Relaxed structures: VS2

Shear strain was applied to VS2 between [11-20] and [0001]. The strain is the decrease of the right angle between them, in hundredths of a radian. Only the atoms relaxed in the strained cells.

VS2 (P-3m1), spin-polarized, relaxed in LDA (CP2K):
{"group": "P-3m1", "cell": {"a": 3.113, "c": 5.55}, "sites": [["S", "2d", "1/3", "2/3", 0.2614], ["V", "1a", 0, 0, 0]]}

VS2 (P-3m1), +1.12% shear strain between [11-20] and [0001], spin-polarized, relaxed in r2SCAN+D3(BJ) (our DFT code):
{"group": "P-1", "cell": {"a": 3.247, "b": 3.247, "c": 5.703, "alpha": 90.32, "beta": 90.32, "gamma": 120.0}, "sites": [["S", "2i", 0.3378, 0.6711, 0.2491], ["V", "1a", 0, 0, 0]]}

VS2 (P-3m1), +1.12% shear strain between [11-20] and [0001], spin-polarized, relaxed in rVV10 (our DFT code):
{"group": "P-1", "cell": {"a": 3.243, "b": 3.243, "c": 5.817, "alpha": 90.32, "beta": 90.32, "gamma": 120.0}, "sites": [["S", "2i", 0.338, 0.6713, 0.251], ["V", "1a", 0, 0, 0]]}

VS2 (P-3m1), +1.12% shear strain between [11-20] and [0001], spin-polarized, relaxed in HSE06+D3(BJ) (our DFT code):
{"group": "P-1", "cell": {"a": 3.22, "b": 3.22, "c": 5.505, "alpha": 90.32, "beta": 90.32, "gamma": 120.0}, "sites": [["S", "2i", 0.3376, 0.6709, 0.2556], ["V", "1a", 0, 0, 0]]}

VS2 (P-3m1), +2.25% shear strain between [11-20] and [0001], spin-polarized, relaxed in r2SCAN+D3(BJ) (our DFT code):
{"group": "P-1", "cell": {"a": 3.247, "b": 3.247, "c": 5.703, "alpha": 90.64, "beta": 90.64, "gamma": 120.0}, "sites": [["S", "2i", 0.3424, 0.6756, 0.2491], ["V", "1a", 0, 0, 0]]}

VS2 (P-3m1), +2.25% shear strain between [11-20] and [0001], spin-polarized, relaxed in rVV10 (our DFT code):
{"group": "P-1", "cell": {"a": 3.243, "b": 3.243, "c": 5.818, "alpha": 90.64, "beta": 90.64, "gamma": 120.0}, "sites": [["S", "2i", 0.3427, 0.676, 0.251], ["V", "1a", 0, 0, 0]]}

VS2 (P-3m1), +2.25% shear strain between [11-20] and [0001], spin-polarized, relaxed in HSE06+D3(BJ) (our DFT code):
{"group": "P-1", "cell": {"a": 3.22, "b": 3.22, "c": 5.505, "alpha": 90.65, "beta": 90.65, "gamma": 120.0}, "sites": [["S", "2i", 0.342, 0.6752, 0.2556], ["V", "1a", 0, 0, 0]]}

VS2 (P-3m1), +3.38% shear strain between [11-20] and [0001], spin-polarized, relaxed in r2SCAN+D3(BJ) (our DFT code):
{"group": "P-1", "cell": {"a": 3.247, "b": 3.247, "c": 5.704, "alpha": 90.97, "beta": 90.97, "gamma": 119.99}, "sites": [["S", "2i", 0.347, 0.6801, 0.2491], ["V", "1a", 0, 0, 0]]}

VS2 (P-3m1), +3.38% shear strain between [11-20] and [0001], spin-polarized, relaxed in rVV10 (our DFT code):
{"group": "P-1", "cell": {"a": 3.244, "b": 3.244, "c": 5.818, "alpha": 90.97, "beta": 90.97, "gamma": 119.99}, "sites": [["S", "2i", 0.3475, 0.6806, 0.251], ["V", "1a", 0, 0, 0]]}

VS2 (P-3m1), +3.38% shear strain between [11-20] and [0001], spin-polarized, relaxed in HSE06+D3(BJ) (our DFT code):
{"group": "P-1", "cell": {"a": 3.22, "b": 3.22, "c": 5.506, "alpha": 90.97, "beta": 90.97, "gamma": 119.99}, "sites": [["S", "2i", 0.3464, 0.6794, 0.2556], ["V", "1a", 0, 0, 0]]}

VS2 (P-3m1), +3.38% shear strain between [11-20] and [0001], spin-polarized, relaxed in LDA (CP2K):
{"group": "P-1", "cell": {"a": 3.113, "b": 3.113, "c": 5.552, "alpha": 90.97, "beta": 90.97, "gamma": 119.99}, "sites": [["S", "2i", 0.3476, 0.6807, 0.2613], ["V", "1a", 0, 0, 0]]}
